Monoclinic Zn6AlGa3O12 from first principles

This crystal was modelled from Zn3Ga2O6 (R3m; itself made from Zn3In2O6 by substitution) by replacing 25% of the Ga by Al in an ordered pattern.

VASP relaxed the cell in PBE, with PBE PAW potentials (O, Al, Zn, Ga_d), a 520 eV cutoff, Gaussian smearing of 0.02 eV. That geometry also served for the hybrid HSE06 (VASP). A copy was also relaxed with the machine-learned potential SevenNet-l3i5.

Computing times, on virtual CPUs of a shared server
Method | k-points | One run
PBE (VASP) | 6×4×2 | 2.3 min on 6 CPUs
HSE06 (VASP) | 4×2×1 | 7.1 min on 12 CPUs
SevenNet-l3i5 | n/a | 1.9 s on 1 CPU
One run is the wall time to compute the 22-atom cell from scratch, at fixed geometry with those k-points, plus any analysis of its bands, orbitals and charges, which differs between methods.

Band gap (eV): PBE gives 1.04, HSE06 gives 2.75
Formation energy (eV/atom): PBE gives −1.695, SevenNet-l3i5 gives −1.704
Volume per atom (Å³): PBE gives 11.44, SevenNet-l3i5 gives 11.42
Bulk modulus (GPa): SevenNet-l3i5 gives 159

In PBE the gap is direct in this ordered cell; the valence edge is mainly O p and Zn d; the conduction edge is mainly O s, Ga s and Zn s.

At 0 K, SevenNet-l3i5 finds no imaginary vibration in a supercell of 44 atoms. Its PBE energy of mixing from Zn3Ga2O6 and Zn3Al2O6 in the R3m structure is +15 meV/atom.

The crystal is monoclinic (Pm). Its primitive cell in POSCAR format:
Zn6AlGa3O12
1.0
1.6075 -2.7843 0
-4.8287 -2.7879 -0.0002
1.6091 0.929 -14.0394
O Zn Al Ga
12 6 1 3
Direct
0.5 0.5867 0.262
0 0.0878 0.2635
0 0.915 0.7445
0.5 0.416 0.7461
0 0.8022 0.4075
0.5 0.3027 0.4078
0.5 0.6836 0.5526
0 0.1844 0.553
0 0.7012 0.0699
0.5 0.1793 0.0708
0.5 0.8237 0.9373
0 0.3018 0.9381
0 0.7389 0.213
0.5 0.2362 0.2126
0.5 0.7668 0.7956
0 0.2638 0.7953
0 0.8672 0.6025
0.5 0.3681 0.6034
0 0.0016 0.0042
0.5 0.5016 0.0041
0.5 0.6354 0.4076
0 0.1359 0.4081